Relaxed structures: Zr4Ag

In Zr4Ag, every Ag atom was replaced by Li, Cu or Au. Each began in the structure of Zr4Ag, and the atoms and the lattice relaxed within its symmetry.

Zr4Ag (C2/m), unstable to distortion according to a learned potential, relaxed in PBEsol (Quantum ESPRESSO):
{"group": "C2/m", "cell": {"a": 10.908, "b": 3.211, "c": 7.723, "beta": 128.68}, "sites": [["Ag", "2a", 0, 0, 0], ["Zr", "4i", 0.0865, 0.5, 0.3846], ["Zr", "4i", 0.2142, 0, 0.8021]]}

Zr4Li (C2/m), unstable to distortion according to a learned potential, relaxed in PBEsol (Quantum ESPRESSO):
{"group": "C2/m", "cell": {"a": 11.005, "b": 3.204, "c": 7.8, "beta": 131.12}, "sites": [["Li", "2a", 0, 0, 0], ["Zr", "4i", 0.0836, 0.5, 0.3785], ["Zr", "4i", 0.219, 0, 0.8022]]}

Zr4Cu (C2/m), unstable to distortion according to a learned potential, relaxed in PBEsol (Quantum ESPRESSO):
{"group": "C2/m", "cell": {"a": 10.919, "b": 3.173, "c": 7.678, "beta": 131.17}, "sites": [["Cu", "2a", 0, 0, 0], ["Zr", "4i", 0.0788, 0.5, 0.3682], ["Zr", "4i", 0.2286, 0, 0.8098]]}

Zr4Au (C2/m), unstable to distortion according to a learned potential, relaxed in PBEsol (Quantum ESPRESSO):
{"group": "C2/m", "cell": {"a": 10.836, "b": 3.252, "c": 7.66, "beta": 128.98}, "sites": [["Au", "2a", 0, 0, 0], ["Zr", "4i", 0.0855, 0.5, 0.3824], ["Zr", "4i", 0.216, 0, 0.8051]]}

Zr4Cu (C2/m), held on the lattice of Zr4Ag, relaxed in r2SCAN (VASP):
{"group": "C2/m", "cell": {"a": 11.092, "b": 3.264, "c": 7.824, "beta": 129.05}, "sites": [["Cu", "2a", 0, 0, 0], ["Zr", "4i", 0.077, 0.5, 0.3699], ["Zr", "4i", 0.2345, 0, 0.8139]]}

Zr4Cu (C2/m), held on the lattice of Zr4Ag, relaxed in PBEsol (Quantum ESPRESSO):
{"group": "C2/m", "cell": {"a": 10.909, "b": 3.211, "c": 7.724, "beta": 128.69}, "sites": [["Cu", "2a", 0, 0, 0], ["Zr", "4i", 0.0773, 0.5, 0.3688], ["Zr", "4i", 0.2297, 0, 0.8101]]}
